Relaxed structures: Al4InP2Sb3

A uniaxial stress strained Al4InP2Sb3 along [001]. Positive strain is tensile. Indices refer to the conventional cell of the ordered crystal (Imm2). The atoms and the rest of the lattice relaxed, so that the only stress is the imposed one.

Al4InP2Sb3 (Imm2), relaxed in HSE06 (VASP):
{"group": "Imm2", "cell": {"a": 4.198, "b": 21.115, "c": 5.971}, "sites": [["Al", "4d", 0, 0.1036, 0.0304], ["Al", "4d", 0, 0.3082, 0.9781], ["In", "2b", 0, 0.5, 0.9806], ["P", "4d", 0, 0.3983, 0.7405], ["Sb", "2a", 0, 0, 0.7815], ["Sb", "4d", 0, 0.2, 0.745]]}

Al4InP2Sb3 (Imm2), relaxed in vdW-DF2 (VASP):
{"group": "Imm2", "cell": {"a": 4.316, "b": 21.735, "c": 6.152}, "sites": [["Al", "4d", 0, 0.1041, 0.9693], ["Al", "4d", 0, 0.3081, 0.0226], ["In", "2b", 0, 0.5, 0.0186], ["P", "4d", 0, 0.3968, 0.2601], ["Sb", "2a", 0, 0, 0.214], ["Sb", "4d", 0, 0.1999, 0.2567]]}

Al4InP2Sb3 (Imm2), -0.75% uniaxial strain along [001], relaxed in HSE06 (VASP):
{"group": "Imm2", "cell": {"a": 4.208, "b": 21.168, "c": 5.926}, "sites": [["Al", "4d", 0, 0.1036, 0.9695], ["Al", "4d", 0, 0.3082, 0.0219], ["In", "2b", 0, 0.5, 0.0196], ["P", "4d", 0, 0.3983, 0.2598], ["Sb", "2a", 0, 0, 0.2183], ["Sb", "4d", 0, 0.2001, 0.2549]]}

Al4InP2Sb3 (Imm2), -0.75% uniaxial strain along [001], relaxed in PBEsol (VASP):
{"group": "Imm2", "cell": {"a": 4.21, "b": 21.144, "c": 5.911}, "sites": [["Al", "4d", 0, 0.1037, 0.9686], ["Al", "4d", 0, 0.3088, 0.022], ["In", "2b", 0, 0.5, 0.0198], ["P", "4d", 0, 0.3988, 0.2606], ["Sb", "2a", 0, 0, 0.2189], ["Sb", "4d", 0, 0.2004, 0.2544]]}

Al4InP2Sb3 (Imm2), -0.75% uniaxial strain along [001], relaxed in r2SCAN (VASP):
{"group": "Imm2", "cell": {"a": 4.215, "b": 21.199, "c": 5.933}, "sites": [["Al", "4d", 0, 0.1036, 0.9689], ["Al", "4d", 0, 0.3083, 0.0222], ["In", "2b", 0, 0.5, 0.0198], ["P", "4d", 0, 0.3982, 0.2601], ["Sb", "2a", 0, 0, 0.218], ["Sb", "4d", 0, 0.2, 0.2549]]}

Al4InP2Sb3 (Imm2), -0.75% uniaxial strain along [001], relaxed in vdW-DF2 (VASP):
{"group": "Imm2", "cell": {"a": 4.326, "b": 21.785, "c": 6.106}, "sites": [["Al", "4d", 0, 0.1041, 0.9693], ["Al", "4d", 0, 0.3082, 0.0225], ["In", "2b", 0, 0.5, 0.0188], ["P", "4d", 0, 0.3969, 0.2603], ["Sb", "2a", 0, 0, 0.2139], ["Sb", "4d", 0, 0.2, 0.2565]]}

Al4InP2Sb3 (Imm2), +0.75% uniaxial strain along [001], relaxed in HSE06 (VASP):
{"group": "Imm2", "cell": {"a": 4.188, "b": 21.064, "c": 6.015}, "sites": [["Al", "4d", 0, 0.1037, 0.9697], ["Al", "4d", 0, 0.3081, 0.0219], ["In", "2b", 0, 0.5, 0.0192], ["P", "4d", 0, 0.3982, 0.2593], ["Sb", "2a", 0, 0, 0.2187], ["Sb", "4d", 0, 0.2, 0.2552]]}

Al4InP2Sb3 (Imm2), +0.75% uniaxial strain along [001], relaxed in PBEsol (VASP):
{"group": "Imm2", "cell": {"a": 4.189, "b": 21.036, "c": 6.0}, "sites": [["Al", "4d", 0, 0.1037, 0.9689], ["Al", "4d", 0, 0.3086, 0.0219], ["In", "2b", 0, 0.5, 0.0195], ["P", "4d", 0, 0.3987, 0.2601], ["Sb", "2a", 0, 0, 0.2194], ["Sb", "4d", 0, 0.2002, 0.2547]]}

Al4InP2Sb3 (Imm2), +0.75% uniaxial strain along [001], relaxed in r2SCAN (VASP):
{"group": "Imm2", "cell": {"a": 4.195, "b": 21.094, "c": 6.022}, "sites": [["Al", "4d", 0, 0.1036, 0.0309], ["Al", "4d", 0, 0.3082, 0.9778], ["In", "2b", 0, 0.5, 0.9806], ["P", "4d", 0, 0.3981, 0.7404], ["Sb", "2a", 0, 0, 0.7816], ["Sb", "4d", 0, 0.1999, 0.7448]]}

Al4InP2Sb3 (Imm2), +0.75% uniaxial strain along [001], relaxed in vdW-DF2 (VASP):
{"group": "Imm2", "cell": {"a": 4.307, "b": 21.686, "c": 6.198}, "sites": [["Al", "4d", 0, 0.1042, 0.9693], ["Al", "4d", 0, 0.3081, 0.0227], ["In", "2b", 0, 0.5, 0.0184], ["P", "4d", 0, 0.3968, 0.2599], ["Sb", "2a", 0, 0, 0.2141], ["Sb", "4d", 0, 0.1998, 0.2569]]}

Al4InP2Sb3 (Imm2), +1.5% uniaxial strain along [001], relaxed in HSE06 (VASP):
{"group": "Imm2", "cell": {"a": 4.178, "b": 21.013, "c": 6.06}, "sites": [["Al", "4d", 0, 0.1037, 0.9698], ["Al", "4d", 0, 0.3081, 0.0219], ["In", "2b", 0, 0.5, 0.019], ["P", "4d", 0, 0.3982, 0.2591], ["Sb", "2a", 0, 0, 0.2189], ["Sb", "4d", 0, 0.1999, 0.2553]]}

Al4InP2Sb3 (Imm2), +1.5% uniaxial strain along [001], relaxed in PBEsol (VASP):
{"group": "Imm2", "cell": {"a": 4.179, "b": 20.983, "c": 6.045}, "sites": [["Al", "4d", 0, 0.1037, 0.031], ["Al", "4d", 0, 0.3086, 0.9781], ["In", "2b", 0, 0.5, 0.9807], ["P", "4d", 0, 0.3987, 0.7402], ["Sb", "2a", 0, 0, 0.7804], ["Sb", "4d", 0, 0.2001, 0.7452]]}

Al4InP2Sb3 (Imm2), +1.5% uniaxial strain along [001], relaxed in r2SCAN (VASP):
{"group": "Imm2", "cell": {"a": 4.185, "b": 21.043, "c": 6.067}, "sites": [["Al", "4d", 0, 0.1036, 0.9692], ["Al", "4d", 0, 0.3081, 0.0222], ["In", "2b", 0, 0.5, 0.0191], ["P", "4d", 0, 0.3981, 0.2594], ["Sb", "2a", 0, 0, 0.2185], ["Sb", "4d", 0, 0.1998, 0.2553]]}

Al4InP2Sb3 (Imm2), +1.5% uniaxial strain along [001], relaxed in vdW-DF2 (VASP):
{"group": "Imm2", "cell": {"a": 4.298, "b": 21.638, "c": 6.245}, "sites": [["Al", "4d", 0, 0.1042, 0.9693], ["Al", "4d", 0, 0.308, 0.0227], ["In", "2b", 0, 0.5, 0.0182], ["P", "4d", 0, 0.3967, 0.2597], ["Sb", "2a", 0, 0, 0.2142], ["Sb", "4d", 0, 0.1997, 0.257]]}

Al4InP2Sb3 (Imm2), +1.5% uniaxial strain along [001], other dimensions held, relaxed in HSE06 (VASP):
{"group": "Imm2", "cell": {"a": 4.198, "b": 21.115, "c": 6.06}, "sites": [["Al", "4d", 0, 0.1036, 0.9699], ["Al", "4d", 0, 0.3081, 0.0219], ["In", "2b", 0, 0.5, 0.0189], ["P", "4d", 0, 0.3982, 0.259], ["Sb", "2a", 0, 0, 0.2189], ["Sb", "4d", 0, 0.1999, 0.2553]]}

Al4InP2Sb3 (Imm2), +1.5% uniaxial strain along [001], other dimensions held, relaxed in PBEsol (VASP):
{"group": "Imm2", "cell": {"a": 4.199, "b": 21.089, "c": 6.045}, "sites": [["Al", "4d", 0, 0.1036, 0.0309], ["Al", "4d", 0, 0.3085, 0.9781], ["In", "2b", 0, 0.5, 0.9808], ["P", "4d", 0, 0.3986, 0.7403], ["Sb", "2a", 0, 0, 0.7803], ["Sb", "4d", 0, 0.2001, 0.7451]]}

Al4InP2Sb3 (Imm2), +1.5% uniaxial strain along [001], other dimensions held, relaxed in r2SCAN (VASP):
{"group": "Imm2", "cell": {"a": 4.205, "b": 21.147, "c": 6.067}, "sites": [["Al", "4d", 0, 0.1036, 0.0307], ["Al", "4d", 0, 0.3081, 0.9778], ["In", "2b", 0, 0.5, 0.981], ["P", "4d", 0, 0.3981, 0.7407], ["Sb", "2a", 0, 0, 0.7814], ["Sb", "4d", 0, 0.1998, 0.7446]]}

Al4InP2Sb3 (Imm2), +1.5% uniaxial strain along [001], other dimensions held, relaxed in vdW-DF2 (VASP):
{"group": "Imm2", "cell": {"a": 4.316, "b": 21.735, "c": 6.245}, "sites": [["Al", "4d", 0, 0.1042, 0.9695], ["Al", "4d", 0, 0.308, 0.0227], ["In", "2b", 0, 0.5, 0.018], ["P", "4d", 0, 0.3967, 0.2596], ["Sb", "2a", 0, 0, 0.2141], ["Sb", "4d", 0, 0.1998, 0.2571]]}
